Relaxed structures: CdZn4Se5

Films of CdZn4Se5 with (100) faces were cut to different thicknesses. Each has the bulk's composition, and bare surfaces. Indices refer to the conventional cell of the ordered crystal (I-4m2). On the cubic axes of the simpler crystal in which Zn and Cd aren't told apart, (100) is of the type {110}. The in-plane lattice was held at the bulk's, and all atoms relaxed.

CdZn4Se5 (I-4m2), relaxed in PBEsol (Quantum ESPRESSO):
{"group": "I-4m2", "cell": {"a": 4.032, "c": 28.765}, "sites": [["Cd", "2b", 0, 0, 0.5], ["Se", "2c", 0, 0.5, 0.25], ["Se", "4f", 0, 0.5, 0.0577], ["Se", "4f", 0, 0.5, 0.6537], ["Zn", "4e", 0, 0, 0.1055], ["Zn", "4e", 0, 0, 0.2982]]}
